Relaxed structures: Hg5Zn2Te7

In Hg5Zn2Te7, every Zn atom was replaced by Be, Mg or Cd. Each began in the structure of Hg5Zn2Te7, and the atoms and the lattice relaxed within its symmetry.

Hg5Zn2Te7 (R-3m), unstable to distortion according to a learned potential, relaxed in PBEsol (VASP):
{"group": "R-3m", "cell": {"a": 4.165, "c": 72.361}, "sites": [["Hg", "3b", 0, 0, 0.5], ["Hg", "6c", 0, 0, 0.0683], ["Hg", "6c", 0, 0, 0.216], ["Te", "3a", 0, 0, 0], ["Te", "6c", 0, 0, 0.142], ["Te", "6c", 0, 0, 0.2905], ["Te", "6c", 0, 0, 0.4262], ["Zn", "6c", 0, 0, 0.3555]]}

Hg5Be2Te7 (R-3m), unstable to distortion according to a learned potential, relaxed in PBEsol (VASP):
{"group": "R-3m", "cell": {"a": 4.069, "c": 72.677}, "sites": [["Be", "6c", 0, 0, 0.3552], ["Hg", "3b", 0, 0, 0.5], ["Hg", "6c", 0, 0, 0.0661], ["Hg", "6c", 0, 0, 0.2171], ["Te", "3a", 0, 0, 0], ["Te", "6c", 0, 0, 0.1414], ["Te", "6c", 0, 0, 0.2948], ["Te", "6c", 0, 0, 0.4245]]}

Hg5Mg2Te7 (R-3m), unstable to distortion according to a learned potential, relaxed in PBEsol (VASP):
{"group": "R-3m", "cell": {"a": 4.231, "c": 72.864}, "sites": [["Hg", "3b", 0, 0, 0.5], ["Hg", "6c", 0, 0, 0.0707], ["Hg", "6c", 0, 0, 0.2149], ["Mg", "6c", 0, 0, 0.3565], ["Te", "3a", 0, 0, 0], ["Te", "6c", 0, 0, 0.1428], ["Te", "6c", 0, 0, 0.2872], ["Te", "6c", 0, 0, 0.4283]]}

Hg5Cd2Te7 (R-3m), unstable to distortion according to a learned potential, relaxed in PBEsol (VASP):
{"group": "R-3m", "cell": {"a": 4.243, "c": 73.102}, "sites": [["Cd", "6c", 0, 0, 0.3571], ["Hg", "3b", 0, 0, 0.5], ["Hg", "6c", 0, 0, 0.0713], ["Hg", "6c", 0, 0, 0.2145], ["Te", "3a", 0, 0, 0], ["Te", "6c", 0, 0, 0.1429], ["Te", "6c", 0, 0, 0.2861], ["Te", "6c", 0, 0, 0.4287]]}

Hg5Cd2Te7 (R-3m), held on the lattice of Hg5Zn2Te7, relaxed in r2SCAN (VASP):
{"group": "R-3m", "cell": {"a": 4.226, "c": 73.239}, "sites": [["Cd", "6c", 0, 0, 0.3571], ["Hg", "3b", 0, 0, 0.5], ["Hg", "6c", 0, 0, 0.0714], ["Hg", "6c", 0, 0, 0.2145], ["Te", "3a", 0, 0, 0], ["Te", "6c", 0, 0, 0.1429], ["Te", "6c", 0, 0, 0.2862], ["Te", "6c", 0, 0, 0.4286]]}

Hg5Cd2Te7 (R-3m), held on the lattice of Hg5Zn2Te7, relaxed in PBEsol (VASP):
{"group": "R-3m", "cell": {"a": 4.165, "c": 72.361}, "sites": [["Cd", "6c", 0, 0, 0.357], ["Hg", "3b", 0, 0, 0.5], ["Hg", "6c", 0, 0, 0.0713], ["Hg", "6c", 0, 0, 0.2145], ["Te", "3a", 0, 0, 0], ["Te", "6c", 0, 0, 0.1429], ["Te", "6c", 0, 0, 0.2861], ["Te", "6c", 0, 0, 0.4286]]}
